Relaxed structures: BaLa2O4

One point defect at a time was put into BaLa2O4: La-on-Ba antisite; La vacancy; Ba interstitial. The perfect cell has 28 atoms. Its lattice was held, and the atoms relaxed.

BaLa2O4 (Cmcm), relaxed in r2SCAN+D3(BJ):
{"group": "Cmcm", "cell": {"a": 3.62, "b": 12.002, "c": 11.735}, "sites": [["Ba", "4c", 0, 0.1137, 0.75], ["La", "8f", 0, 0.3675, 0.5729], ["O", "4a", 0, 0, 0], ["O", "4c", 0, 0.4589, 0.75], ["O", "8f", 0, 0.263, 0.1057]]}

A neutral La-on-Ba antisite in BaLa2O4 (Cmcm), 28-atom cell, relaxed in r2SCAN:
28
Lattice="-1.816 6.0177 0 7.264 0 0 -3.632 0 -11.7868" pbc="T T T"
O 3.604 0.004 -11.722
O -1.787 5.998 -11.731
La -3.644 4.425 -10.917
La 0.007 4.431 -10.916
O 1.919 2.741 -10.448
O -1.913 2.772 -10.433
Ba 0.004 1.389 -8.84
La 3.627 1.357 -8.84
O 0.176 5.646 -8.84
O -3.819 5.693 -8.84
O 1.919 2.741 -7.233
O -1.913 2.772 -7.247
La 0.007 4.431 -6.765
La 3.62 4.425 -6.763
O 3.604 0.004 -5.959
O -1.787 5.998 -5.949
La -1.826 1.574 -5.076
La 1.825 1.574 -5.056
O -0.004 3.198 -4.73
O 3.638 3.202 -4.671
O 5.449 0.522 -2.964
Ba -1.815 4.64 -2.965
O 1.817 0.522 -2.929
Ba 1.817 4.64 -2.928
O 0.006 3.202 -1.222
O 3.628 3.198 -1.163
La 1.807 1.574 -0.817
La 5.457 1.574 -0.837

A neutral La-on-Ba antisite in BaLa2O4 (Cmcm), 28-atom cell, relaxed in PBEsol:
28
Lattice="-1.8008 5.9694 0 7.2034 0 0 -3.6017 0 -11.6572" pbc="T T T"
O 3.573 0.008 -11.586
O -1.771 5.951 -11.6
La -3.613 4.394 -10.797
La 0.007 4.396 -10.794
O 1.9 2.723 -10.332
O -1.894 2.753 -10.32
Ba 0.003 1.379 -8.743
La 3.594 1.352 -8.743
O 0.172 5.612 -8.743
O -3.783 5.655 -8.743
O 1.9 2.723 -7.154
O -1.894 2.753 -7.166
La 0.007 4.396 -6.692
La 3.591 4.394 -6.688
O 3.573 0.008 -5.9
O -1.771 5.951 -5.886
La -1.81 1.561 -5.023
La 1.81 1.56 -5.002
O -0.005 3.168 -4.676
O 3.608 3.173 -4.622
O 1.803 0.499 -2.897
O 5.405 0.499 -2.932
Ba -1.799 4.601 -2.934
Ba 1.802 4.601 -2.895
O 0.006 3.173 -1.207
O 3.597 3.168 -1.153
La 1.792 1.561 -0.805
La 5.411 1.56 -0.826

A neutral La-on-Ba antisite in BaLa2O4 (Cmcm), 28-atom cell, relaxed in r2SCAN+D3(BJ):
28
Lattice="-1.8101 6.001 0 7.2404 0 0 -3.6202 0 -11.7345" pbc="T T T"
O 3.593 0.005 -11.67
O -1.781 5.985 -11.675
La -3.632 4.418 -10.868
La 0.008 4.418 -10.863
O 1.914 2.731 -10.396
O -1.908 2.762 -10.382
Ba 0.004 1.384 -8.801
La 3.614 1.365 -8.801
O 0.175 5.631 -8.801
O -3.805 5.676 -8.801
O 1.914 2.731 -7.206
O -1.908 2.762 -7.22
La 0.008 4.418 -6.739
La 3.609 4.418 -6.734
O 3.593 0.005 -5.932
O -1.781 5.985 -5.927
La -1.819 1.569 -5.052
La 1.819 1.567 -5.033
O -0.004 3.192 -4.703
O 3.626 3.196 -4.645
O 5.432 0.516 -2.951
O 1.811 0.516 -2.916
Ba -1.809 4.62 -2.949
Ba 1.811 4.62 -2.918
O 0.005 3.196 -1.222
O 3.616 3.192 -1.164
La 1.801 1.569 -0.815
La 5.439 1.567 -0.834

A neutral La vacancy in BaLa2O4 (Cmcm), 28-atom cell, spin-polarized, relaxed in r2SCAN:
27
Lattice="-1.816 6.0177 0 7.264 0 0 -3.632 0 -11.7868" pbc="T T T"
O 3.528 0.31 -11.705
La 0.233 4.49 -11.01
O -1.53 2.535 -10.508
O 1.629 2.67 -10.543
Ba 3.543 1.606 -9.206
O -0.009 5.478 -8.893
Ba 0.062 1.332 -8.753
O -2.112 0.086 -7.961
O -1.907 2.997 -7.255
O 1.8 2.776 -7.088
La 3.565 4.314 -6.676
La -0.003 4.453 -6.743
O -1.729 5.94 -5.755
O 1.548 5.876 -5.474
La -1.913 1.423 -5.316
La 1.701 1.588 -4.905
O -0.193 3.026 -4.774
O 3.627 3.143 -4.677
O 5.506 0.495 -3.156
Ba -1.789 4.582 -3.14
Ba 1.891 4.714 -2.838
O 1.791 0.514 -2.748
O 0.101 3.048 -1.545
O 3.652 3.219 -1.298
La 5.565 1.677 -1.031
La 1.927 1.425 -0.695
O 4.02 0.092 -0.394

A neutral La vacancy in BaLa2O4 (Cmcm), 28-atom cell, spin-polarized, relaxed in PBEsol:
27
Lattice="-1.8008 5.9694 0 7.2034 0 0 -3.6017 0 -11.6572" pbc="T T T"
O 3.459 0.322 -11.543
La 0.085 4.426 -10.896
O 1.611 2.677 -10.485
O -1.475 2.504 -10.377
Ba 3.557 1.608 -9.133
O 0.005 5.431 -8.779
Ba 0.073 1.371 -8.668
O -2.028 0.195 -7.739
O -1.893 3.006 -7.159
O 1.765 2.775 -7.021
La 3.5 4.287 -6.608
La -0.024 4.437 -6.648
O -1.692 5.888 -5.626
O 1.537 5.831 -5.418
La -1.904 1.409 -5.306
La 1.689 1.57 -4.793
O -0.196 3.031 -4.717
O 3.598 3.105 -4.633
O 5.449 0.513 -3.131
Ba -1.784 4.54 -3.111
O 1.769 0.426 -2.768
Ba 1.859 4.66 -2.807
O 0.208 2.939 -1.611
O 3.629 3.189 -1.297
La 5.531 1.679 -1.032
La 1.902 1.376 -0.679
O 3.983 0.022 -0.402

A neutral La vacancy in BaLa2O4 (Cmcm), 28-atom cell, spin-polarized, relaxed in r2SCAN+D3(BJ):
27
Lattice="-1.8101 6.001 0 7.2404 0 0 -3.6202 0 -11.7345" pbc="T T T"
O 3.518 0.301 -11.658
La 0.226 4.479 -10.96
O -1.529 2.542 -10.456
O 1.623 2.659 -10.493
Ba 3.527 1.607 -9.16
O -0.012 5.466 -8.852
Ba 0.054 1.325 -8.711
O -2.121 0.073 -7.958
O -1.892 2.984 -7.228
O 1.798 2.76 -7.06
La 3.56 4.306 -6.653
La 0.005 4.441 -6.717
O -1.727 5.926 -5.743
O 1.553 5.858 -5.45
La -1.907 1.421 -5.291
La 1.698 1.586 -4.881
O -0.186 3.027 -4.739
O 3.618 3.138 -4.652
O 5.492 0.494 -3.141
Ba -1.785 4.57 -3.115
Ba 1.879 4.691 -2.832
O 1.784 0.516 -2.735
O 0.101 3.049 -1.516
O 3.638 3.207 -1.298
La 5.547 1.672 -1.033
La 1.923 1.417 -0.683
O 4.004 0.087 -0.385

A neutral Ba interstitial in BaLa2O4 (Cmcm), 28-atom cell, relaxed in r2SCAN:
29
Lattice="-1.816 6.0177 0 7.264 0 0 -3.632 0 -11.7868" pbc="T T T"
O -3.626 0.454 -11.708
O -0.014 0.582 -11.523
La -0.046 5.039 -11.438
La -3.653 4.705 -11.024
O 1.913 3.206 -10.857
O -1.91 3.248 -10.747
Ba 0.056 2.708 -9.446
O 0.174 5.215 -9.081
Ba 3.67 1.3 -8.96
O -3.82 5.261 -8.743
Ba 0.108 0.209 -7.897
O 1.798 2.423 -7.183
O -1.802 2.451 -7.146
La 3.529 4.07 -6.648
La 0.065 4.076 -6.492
O 1.8 5.664 -5.618
O -1.837 5.657 -5.5
La -1.867 1.322 -4.984
La 1.851 1.314 -4.929
O 3.624 2.939 -4.608
O -0.006 2.952 -4.586
Ba 1.804 4.562 -3.09
Ba -1.819 4.66 -3.082
O 5.408 0.446 -2.817
O 1.844 0.473 -2.825
O 0.036 3.432 -1.386
O 3.599 3.453 -1.379
La 5.475 1.972 -1.047
La 1.807 1.816 -0.898

A neutral Ba interstitial in BaLa2O4 (Cmcm), 28-atom cell, relaxed in PBEsol:
29
Lattice="-1.8008 5.9694 0 7.2034 0 0 -3.6017 0 -11.6572" pbc="T T T"
O -3.601 0.482 -11.546
O -0.002 0.609 -11.366
La -0.037 4.996 -11.312
La -3.615 4.691 -10.923
O 1.868 3.239 -10.766
O -1.884 3.244 -10.634
Ba 0.059 2.681 -9.344
O 0.181 5.163 -8.964
Ba 3.639 1.281 -8.855
O -3.795 5.227 -8.653
Ba 0.105 0.2 -7.82
O -1.79 2.449 -7.068
O 1.781 2.396 -7.102
La 3.498 4.034 -6.578
La 0.063 4.038 -6.429
O 1.782 5.606 -5.558
O -1.817 5.595 -5.443
La -1.849 1.302 -4.932
La 1.834 1.294 -4.872
O 3.595 2.905 -4.56
O -0.005 2.911 -4.534
Ba 1.79 4.516 -3.065
Ba -1.804 4.605 -3.053
O 1.827 0.444 -2.782
O 5.365 0.424 -2.786
O 0.04 3.404 -1.366
O 3.563 3.421 -1.375
La 5.425 1.954 -1.03
La 1.793 1.811 -0.885

A neutral Ba interstitial in BaLa2O4 (Cmcm), 28-atom cell, relaxed in r2SCAN+D3(BJ):
29
Lattice="-1.8101 6.001 0 7.2404 0 0 -3.6202 0 -11.7345" pbc="T T T"
O -3.617 0.455 -11.66
O -0.016 0.591 -11.452
La -0.051 5.028 -11.384
La -3.647 4.701 -10.979
O 1.921 3.183 -10.798
O -1.911 3.241 -10.693
Ba 0.054 2.693 -9.409
O 0.182 5.198 -9.036
Ba 3.655 1.316 -8.931
O -3.816 5.252 -8.705
Ba 0.105 0.204 -7.869
O 1.793 2.41 -7.156
O -1.795 2.447 -7.12
La 3.518 4.061 -6.621
La 0.068 4.067 -6.472
O 1.795 5.649 -5.596
O -1.829 5.637 -5.476
La -1.859 1.318 -4.964
La 1.846 1.308 -4.908
O -0.006 2.942 -4.563
O 3.614 2.933 -4.58
Ba 1.799 4.543 -3.08
Ba -1.812 4.641 -3.066
O 5.387 0.436 -2.801
O 1.841 0.466 -2.808
O 0.036 3.427 -1.382
O 3.586 3.445 -1.369
La 5.459 1.965 -1.044
La 1.801 1.814 -0.896
